Relaxed structures: Ta2GaC

In Ta2GaC, one C atom in 8 was replaced by O, S or Cl. All runs used one cell of 32 atoms, in which the atoms and the lattice relaxed.

O substituting for C in Ta2GaC (P63/mmc), 1 in 8, relaxed in r2SCAN:
{"group": "P-3m1", "cell": {"a": 6.153, "c": 13.756}, "sites": [["C", "1b", 0, 0, 0.5], ["C", "3e", 0, 0.5, 0], ["C", "3f", 0, 0.5, 0.5], ["Ga", "2d", "1/3", "2/3", 0.7478], ["Ga", "6i", 0.1677, 0.3353, 0.2509], ["O", "1a", 0, 0, 0], ["Ta", "2d", "1/3", "2/3", 0.0905], ["Ta", "2d", "1/3", "2/3", 0.4098], ["Ta", "6i", 0.1666, 0.3332, 0.5907], ["Ta", "6i", 0.171, 0.3421, 0.9046]]}

O substituting for C in Ta2GaC (P63/mmc), 1 in 8, relaxed in PBEsol:
{"group": "P-3m1", "cell": {"a": 6.153, "c": 13.6}, "sites": [["C", "1b", 0, 0, 0.5], ["C", "3e", 0, 0.5, 0], ["C", "3f", 0, 0.5, 0.5], ["Ga", "2d", "1/3", "2/3", 0.7488], ["Ga", "6i", 0.1675, 0.3349, 0.2505], ["O", "1a", 0, 0, 0], ["Ta", "2d", "1/3", "2/3", 0.0903], ["Ta", "2d", "1/3", "2/3", 0.41], ["Ta", "6i", 0.1666, 0.3332, 0.5906], ["Ta", "6i", 0.1703, 0.3405, 0.9065]]}

O substituting for C in Ta2GaC (P63/mmc), 1 in 8, relaxed in HSE06:
{"group": "P-3m1", "cell": {"a": 6.157, "c": 13.725}, "sites": [["C", "1b", 0, 0, 0.5], ["C", "3e", 0, 0.5, 0], ["C", "3f", 0, 0.5, 0.5], ["Ga", "2d", "1/3", "2/3", 0.7483], ["Ga", "6i", 0.1674, 0.3349, 0.2507], ["O", "1a", 0, 0, 0], ["Ta", "2d", "1/3", "2/3", 0.0898], ["Ta", "2d", "1/3", "2/3", 0.4105], ["Ta", "6i", 0.1666, 0.3332, 0.59], ["Ta", "6i", 0.1707, 0.3414, 0.9062]]}

S substituting for C in Ta2GaC (P63/mmc), 1 in 8, relaxed in r2SCAN:
{"group": "P-3m1", "cell": {"a": 6.288, "c": 13.551}, "sites": [["C", "1b", 0, 0, 0.5], ["C", "3e", 0, 0.5, 0], ["C", "3f", 0, 0.5, 0.5], ["Ga", "2d", "1/3", "2/3", 0.7443], ["Ga", "6i", 0.1696, 0.3392, 0.2517], ["S", "1a", 0, 0, 0], ["Ta", "2d", "1/3", "2/3", 0.089], ["Ta", "2d", "1/3", "2/3", 0.411], ["Ta", "6i", 0.1662, 0.3323, 0.5898], ["Ta", "6i", 0.177, 0.354, 0.903]]}

S substituting for C in Ta2GaC (P63/mmc), 1 in 8, relaxed in PBEsol:
{"group": "P-3m1", "cell": {"a": 6.269, "c": 13.459}, "sites": [["C", "1b", 0, 0, 0.5], ["C", "3e", 0, 0.5, 0], ["C", "3f", 0, 0.5, 0.5], ["Ga", "2d", "1/3", "2/3", 0.7445], ["Ga", "6i", 0.1692, 0.3383, 0.2515], ["S", "1a", 0, 0, 0], ["Ta", "2d", "1/3", "2/3", 0.0892], ["Ta", "2d", "1/3", "2/3", 0.4111], ["Ta", "6i", 0.1662, 0.3324, 0.5896], ["Ta", "6i", 0.1768, 0.3536, 0.904]]}

S substituting for C in Ta2GaC (P63/mmc), 1 in 8, relaxed in HSE06:
{"group": "P-3m1", "cell": {"a": 6.285, "c": 13.544}, "sites": [["C", "1b", 0, 0, 0.5], ["C", "3e", 0, 0.5, 0], ["C", "3f", 0, 0.5, 0.5], ["Ga", "2d", "1/3", "2/3", 0.7449], ["Ga", "6i", 0.1694, 0.3388, 0.2514], ["S", "1a", 0, 0, 0], ["Ta", "2d", "1/3", "2/3", 0.0879], ["Ta", "2d", "1/3", "2/3", 0.4116], ["Ta", "6i", 0.1662, 0.3324, 0.5891], ["Ta", "6i", 0.1766, 0.3531, 0.9046]]}

Cl substituting for C in Ta2GaC (P63/mmc), 1 in 8, relaxed in r2SCAN:
{"group": "P-3m1", "cell": {"a": 6.189, "c": 13.973}, "sites": [["C", "1b", 0, 0, 0.5], ["C", "3e", 0, 0.5, 0], ["C", "3f", 0, 0.5, 0.5], ["Cl", "1a", 0, 0, 0], ["Ga", "2d", "1/3", "2/3", 0.7393], ["Ga", "6i", 0.1708, 0.3417, 0.2542], ["Ta", "2d", "1/3", "2/3", 0.0876], ["Ta", "2d", "1/3", "2/3", 0.4119], ["Ta", "6i", 0.1661, 0.3321, 0.5889], ["Ta", "6i", 0.1819, 0.3639, 0.8952]]}

Cl substituting for C in Ta2GaC (P63/mmc), 1 in 8, relaxed in PBEsol:
{"group": "P-3m1", "cell": {"a": 6.161, "c": 13.879}, "sites": [["C", "1b", 0, 0, 0.5], ["C", "3e", 0, 0.5, 0], ["C", "3f", 0, 0.5, 0.5], ["Cl", "1a", 0, 0, 0], ["Ga", "2d", "1/3", "2/3", 0.74], ["Ga", "6i", 0.1703, 0.3407, 0.2539], ["Ta", "2d", "1/3", "2/3", 0.0882], ["Ta", "2d", "1/3", "2/3", 0.4119], ["Ta", "6i", 0.1661, 0.3322, 0.5888], ["Ta", "6i", 0.1806, 0.3613, 0.8963]]}

Cl substituting for C in Ta2GaC (P63/mmc), 1 in 8, relaxed in HSE06:
{"group": "P-3m1", "cell": {"a": 6.174, "c": 14.006}, "sites": [["C", "1b", 0, 0, 0.5], ["C", "3e", 0, 0.5, 0], ["C", "3f", 0, 0.5, 0.5], ["Cl", "1a", 0, 0, 0], ["Ga", "2d", "1/3", "2/3", 0.7395], ["Ga", "6i", 0.1703, 0.3407, 0.2544], ["Ta", "2d", "1/3", "2/3", 0.0867], ["Ta", "2d", "1/3", "2/3", 0.4122], ["Ta", "6i", 0.1662, 0.3324, 0.5881], ["Ta", "6i", 0.1816, 0.3632, 0.8959]]}
